AlSi2Se6 (C222)

This crystal was derived from AlSi2O6 (C222) by replacing O by Se.

PBEsol: plane-wave DFT (VASP), gave the structure
MACE-MPA-0: machine-learned potential, relaxed for itself

Computing times, on virtual CPUs of a shared server
Method | k-points | One run
PBEsol (VASP) | 6×6×4 | 3.6 min on 2 CPUs
SCAN (VASP) | 6×6×4 | 4.7 min on 8 CPUs
MACE-MPA-0 | n/a | under 1 s on 1 CPU
One run is the wall time to compute the 9-atom cell from scratch, at fixed geometry with those k-points, plus any analysis of its bands, orbitals and charges, which differs between methods.

A machine-learned potential finds that this structure, once disturbed, distorts and gains at least 137 meV per atom. The density of states is a broadened average over interpolated bands, and can be 20% or more from the value at the Fermi level itself.

The crystal is orthorhombic (C222). Its primitive cell in fractional coordinates:
a, b, c = 6.549, 6.549, 7.688 Å; α, β, γ = 90°, 90°, 117.99°
Se 0.1668 0.8332 0
Se 0.1645 0.3174 0.6808
Se 0.6826 0.8355 0.3192
Se 0.8332 0.1668 0
Se 0.8355 0.6826 0.6808
Se 0.3174 0.1645 0.3192
Al 0.5 0.5 0.5
Si 0.5 0 0.1678
Si 0 0.5 0.8322

Method | Formation energy (eV/atom) | Volume per atom (Å³) | Density of states at E_F (states/eV per atom)
PBEsol | −0.179 | 32.35 | 0.67
MACE-MPA-0 | −0.290 | 34.71 | n/a

It has no band gap in PBEsol, and the states at the Fermi level are mainly Se p.

At 0 K, MACE-MPA-0 finds it unstable, with imaginary vibration at the zone centre (down to 38i cm⁻¹).